Relaxed structures: SnBiSe

Sheets with different numbers of (0001) layers were taken from layered SnBiSe, stacked as in the bulk. Indices refer to the conventional cell of the ordered crystal (P3m1). Each sheet stands free in vacuum, and its atoms and in-plane lattice relaxed.

A sheet of SnBiSe (P3m1), 1 layer, relaxed in r2SCAN+rVV10:
6
Lattice="4.1603 0 0 -2.0801 3.6029 0 0 0 22.2178" pbc="T T F"
Se 2.08 1.201 6.227
Sn 0 2.402 7.589
Bi 0 0 10.124
Bi 2.08 1.201 11.886
Se 0 2.402 14.721
Sn 0 0 16.148

A sheet of SnBiSe (P3m1), 1 layer, relaxed in rVV10:
6
Lattice="4.2586 0 0 -2.1293 3.6881 0 0 0 22.2178" pbc="T T F"
Se 2.129 1.229 6.18
Sn 0 2.459 7.555
Bi 0 0 10.198
Bi 2.129 1.229 11.996
Se 0 2.459 14.661
Sn 0 0 16.106

A sheet of SnBiSe (P3m1), 2 layers, relaxed in r2SCAN+rVV10:
12
Lattice="4.2106 0 0 -2.1053 3.6465 0 0 0 33.5802" pbc="T T F"
Se 2.105 1.215 6.117
Sn 0 2.431 7.47
Bi 0 0 9.936
Bi 2.105 1.215 11.679
Se 0 2.431 14.289
Sn 0 0 15.684
Se 2.105 1.215 17.953
Sn 0 2.431 19.343
Bi 0 0 21.767
Bi 2.105 1.215 23.521
Se 0 2.431 26.199
Sn 0 0 27.608

A sheet of SnBiSe (P3m1), 2 layers, relaxed in rVV10:
12
Lattice="4.3092 0 0 -2.1546 3.7319 0 0 0 33.5802" pbc="T T F"
Se 2.155 1.244 5.981
Sn 0 2.488 7.352
Bi 0 0 9.943
Bi 2.155 1.244 11.721
Se 0 2.488 14.237
Sn 0 0 15.659
Se 2.155 1.244 17.956
Sn 0 2.488 19.369
Bi 0 0 21.874
Bi 2.155 1.244 23.648
Se 0 2.488 26.198
Sn 0 0 27.628
